NaScZn4N4 (P2/m)

The starting structure is that of CaZn2N2 (P-3m1), with Ca replaced by equal parts of Na and Sc in one ordered arrangement.

How was it computed?
PBEsol: plane-wave DFT (our DFT code), gave the structure
PBE0: hybrid DFT (our DFT code), at the PBEsol geometry
PBE+U: plane-wave DFT (VASP; U = 7.5 eV on Zn d), at the PBEsol geometry
PET-OMAD-S: machine-learned potential, relaxed for itself

Computing times, on virtual CPUs of a shared Intel Xeon (Granite Rapids) server
Method | k-points | One run
PBEsol (our DFT code) | 5×8×5 | 92 s on 1 CPU
PBE+U (VASP) | 5×8×5 | not given
r2SCAN+D3(BJ) (our DFT code) | 5×8×5 | 52 s on 1 CPU
PBE0 (our DFT code) | 3×5×3 | 4.4 min on 1 CPU
PET-OMAD-S | n/a | under 1 s on 1 CPU
One run is the wall time to compute the 10-atom cell from scratch, at fixed geometry with those k-points, plus any analysis of its bands, orbitals and charges, which differs between methods.

Where are the atoms?
The crystal is monoclinic (P2/m). Its primitive cell in POSCAR format:
NaScZn4N4
1.0
5.8208 0 0.0332
0 3.3429 0
0.0336 0 5.7739
N Na Sc Zn
4 1 1 4
Direct
0.153 0.5 0.7236
0.3209 0 0.2308
0.6791 0 0.7692
0.847 0.5 0.2764
0.5 0.5 0.5
0 0 0.5
0.1704 0.5 0.1409
0.3393 0 0.8411
0.6607 0 0.1589
0.8296 0.5 0.8591

What does the calculation predict?
Band gap (eV): PBEsol gives 0.86, PBE0 gives 2.77, PBE+U gives 1.39
Formation energy (eV/atom): PBEsol gives −0.371, PET-OMAD-S gives −0.395
Volume per atom (Å³): PBEsol gives 11.23, PET-OMAD-S gives 11.24
Bulk modulus (GPa): PBEsol gives 131, PET-OMAD-S gives 126
Harmonic-mean electron mass (m_e): PBEsol gives 0.143, PBE+U gives 0.182
Harmonic-mean hole mass (m_e): PBEsol gives 0.33, PBE+U gives 0.41
Shear modulus (GPa): PBEsol gives 82, PET-OMAD-S gives 79
Debye temperature from elasticity (K): PBEsol gives 558, PET-OMAD-S gives 550

In PBEsol the gap is direct; the valence edge is mainly N p; the conduction edge is mainly N s and Zn s.

What is known of its stability?
At 0 K, PBEsol finds it unstable, with imaginary vibration at the zone centre (down to 78i cm⁻¹).